Crystal record: CuTa4W5 (P4/mmm)

CuTa4W5 was modelled from TiTa4W5 (P4/mmm) by replacing Ti by Cu.

How was it computed?
Structure relaxed by r2SCAN in the program VASP. Relaxed separately: the machine-learned potential PET-OMAD-S.

Computing times, on virtual CPUs of a shared AMD EPYC server
Method | k-points | One run
r2SCAN (VASP) | 10×10×2 | not given
LAK (VASP) | 10×10×2 | not given
PET-OMAD-S | n/a | under 1 s on 1 CPU
PBEsol+DMFT (w2dynamics) | 10×10×2 | 14 min on 8 CPUs
One run is the wall time to compute the 10-atom cell from scratch, at fixed geometry with those k-points, plus any analysis of its bands, orbitals and charges, which differs between methods. DMFT's k-points and times are for primitive cells, which can have fewer atoms, and one run covers its bands and all the iterations of its loop.

Optical values are for the mean permittivity over polarisations, from direct transitions, broadened by 0.1 eV or more, and lack excitons, local fields and phonons. They have a k-mesh of their own (14×14×4), which can leave them a few per cent off. Free electrons have Gaussian fillings of 0.2 eV here, and an assumed damping of 0.1 eV. In tests on known metals, the reflectance of orange or red light was typically 5 points off, but up to 30 in coloured ones such as copper and gold. In tests on known crystals, the index and extinction at 193 nm were typically 0.1 off, and at times 0.6. The density of states is a broadened average over interpolated bands, and can be 20% or more from the value at the Fermi level itself.

What does the calculation predict?
Formation energy (eV/atom): r2SCAN gives 0.055, PET-OMAD-S gives 0.078
Volume per atom (Å³): r2SCAN gives 16.26, PET-OMAD-S gives 15.95
Reflectance at 589 nm (%): r2SCAN gives 60.2
Refractive index at 589 nm: r2SCAN gives 2.91
Extinction coefficient at 193 nm: r2SCAN gives 3.09
Bulk modulus (GPa): PET-OMAD-S gives 233
Density of states at E_F (states/eV per atom): r2SCAN gives 0.57

It has no band gap in r2SCAN, and the states at the Fermi level are mainly W d and Ta d. Dynamical mean-field theory (PBEsol+DMFT in w2dynamics; U = 9.4 eV and J = 0.98 eV on Cu d) describes the paramagnet at 600 K. Such results depend on U and J. The paramagnet is a Fermi liquid. It has a mass enhancement of 1.0 and no large unscreened d moment.

What is known of its stability?
At 0 K, PET-OMAD-S finds no imaginary vibration in a supercell of 40 atoms. In r2SCAN it is unstable against its elements.

Where are the atoms?
The crystal is tetragonal, P4/mmm (No. 123), with a = 3.239 Å, c = 15.494 Å. Its sites are Cu 1a (0, 0, 0); Ta 2g (0, 0, 0.1886), 2g (0, 0, 0.3962); W 1d (1/2, 1/2, 1/2), 2h (1/2, 1/2, 0.0866), 2h (1/2, 1/2, 0.2914).